Crystal record: WMoRh2 (Pmm2)

WMoRh2 was modelled from WMoIr2 (Pmm2; itself made from MoIr by substitution) by replacing Ir by Rh.

Method
Structure relaxed by PBEsol in a DFT program. Relaxed separately: the machine-learned potential PET-OMat-S.

Computing times, on virtual CPUs of a shared Intel Xeon (Granite Rapids) server
Method | k-points | One run
PBEsol | 13×8×7 | 73 s on 1 CPU
r2SCAN | 13×8×7 | 68 s on 1 CPU
PET-OMat-S | n/a | under 1 s on 1 CPU
One run is the wall time to compute the 4-atom cell from scratch, at fixed geometry with those k-points, plus any analysis of its bands, orbitals and charges, which differs between methods.

The plasma energy is the unscreened one, from the bands' slopes on the Fermi surface, which was sampled on a fine grid of its own, and not on the k-mesh. It is not the plasmon's energy, which is shifted by transitions between bands. Among metals that have been measured, Drude fits to optical data mostly come within 10% of such values for simple and noble metals. They are up to about 40% lower for transition metals and their compounds, and lower still for strongly correlated ones. The mean over directions is a root mean square. Spin-orbit coupling can matter with W: in tests on metals with 5d elements, it lowered the plasma energy by 5% typically and 17% at most. The resistivity is only the part that phonons cause in a perfect, ordered crystal, by the Boltzmann equation with harmonic phonons and no thermal expansion. In tests, half of 39 compounds measured 1.2 to 2 times PBEsol's, in part from their defects. A third measured more, carbides often several times as much, and a few somewhat less. Spin-orbit coupling is left out, and can matter with W: in tests with Ta, W, Re, Ir and Pt, leaving it out put the resistivity 4 to 36% low. The mean over directions is the inverse of the mean conductivity, and is near a polycrystal's value.

Properties
Method | Formation energy (eV/atom) | Volume per atom (Å³) | Resistivity from phonons at 300 K (mean over directions), in μΩ cm | Drude plasma energy (mean over directions), in eV
PBEsol | −0.207 | 14.34 | 11.2 | 6.73
PET-OMat-S | −0.190 | 14.83 | n/a | n/a

It has no band gap in PBEsol, and the states at the Fermi level are mainly Mo d, Rh d and W d.

Stability
At 0 K, PBEsol finds no imaginary vibration in a supercell of 144 atoms.

Structure
The crystal is orthorhombic (Pmm2). Its primitive cell in JSON:
{"lattice_angstrom": [[2.7266, 0.0, 0.0], [0.0, 4.3945, 0.0], [0.0, 0.0, 4.7885]], "species": ["Mo", "W", "Rh", "Rh"], "fractional": [[0.0, 0.5, 0.827], [0.0, 0.0, 0.1719], [0.5, 0.0, 0.6741], [0.5, 0.5, 0.327]]}